Relaxed structures: Mn3Ni

Films of Mn3Ni with (100) faces were cut to different thicknesses. Each has the bulk's composition, and bare surfaces. The in-plane lattice was held at the bulk's, and all atoms relaxed.

The (100) surface of Mn3Ni (I4/mmm), 3.5 Å film, spin-polarized, relaxed in PBEsol (our DFT code):
8
Lattice="6.883 0 0 0 3.4998 0 0 0 14.749" pbc="T T F"
Mn 3.442 1.75 5.962
Mn 1.355 0 6.334
Mn 5.528 0 6.334
Ni 0 1.75 7.205
Ni 3.442 0 7.544
Mn 2.086 1.75 8.415
Mn 4.797 1.75 8.415
Mn 0 0 8.787

The (100) surface of Mn3Ni (I4/mmm), 3.5 Å film, spin-polarized, relaxed in AM05 (SIESTA):
8
Lattice="6.8248 0 0 0 3.467 0 0 0 14.749" pbc="T T F"
Mn 3.412 1.734 5.95
Mn 1.346 0 6.328
Mn 5.479 0 6.328
Ni 0 1.734 7.205
Ni 3.412 0 7.544
Mn 2.067 1.734 8.421
Mn 4.758 1.734 8.421
Mn 0 0 8.799

The (100) surface of Mn3Ni (I4/mmm), 5.2 Å film, spin-polarized, relaxed in PBEsol (our DFT code) (doubtful):
12
Lattice="6.883 0 0 0 3.4998 0 0 0 16.498" pbc="T T F"
Mn 1.639 0 6.528
Mn 5.244 0 6.528
Mn 3.442 1.75 6.451
Ni 0 1.75 6.553
Mn 0 0 8.249
Ni 3.442 0 8.249
Mn 1.777 1.75 8.249
Mn 5.106 1.75 8.249
Ni 0 1.75 9.945
Mn 1.639 0 9.97
Mn 5.244 0 9.97
Mn 3.442 1.75 10.047

The (100) surface of Mn3Ni (I4/mmm), 7.0 Å film, spin-polarized, relaxed in PBEsol (our DFT code) (doubtful):
16
Lattice="6.883 0 0 0 3.4998 0 0 0 18.2469" pbc="T T F"
Mn 1.663 0 6.448
Mn 5.22 0 6.448
Ni 0 1.75 6.542
Mn 3.442 1.75 6.482
Ni 3.442 0 8.21
Mn 1.752 1.75 8.162
Mn 5.131 1.75 8.162
Mn 0 0 8.295
Ni 0 1.75 10.037
Mn 3.442 1.75 9.952
Mn 1.69 0 10.085
Mn 5.193 0 10.085
Ni 3.442 0 11.705
Mn 0 0 11.765
Mn 1.779 1.75 11.799
Mn 5.104 1.75 11.799

The (100) surface of Mn3Ni (I4/mmm), 8.7 Å film, spin-polarized, relaxed in PBEsol (our DFT code) (doubtful):
20
Lattice="6.883 0 0 0 3.4998 0 0 0 19.9959" pbc="T T F"
Mn 1.614 0 6.516
Mn 5.269 0 6.516
Mn 3.442 1.75 6.463
Ni 0 1.75 6.56
Ni 3.442 0 8.22
Mn 1.752 1.75 8.232
Mn 5.131 1.75 8.232
Mn 0 0 8.271
Mn 1.735 0 9.998
Mn 5.148 0 9.998
Ni 0 1.75 9.998
Mn 3.442 1.75 9.998
Mn 0 0 11.725
Ni 3.442 0 11.776
Mn 1.752 1.75 11.764
Mn 5.131 1.75 11.764
Ni 0 1.75 13.436
Mn 1.614 0 13.48
Mn 5.269 0 13.48
Mn 3.442 1.75 13.533
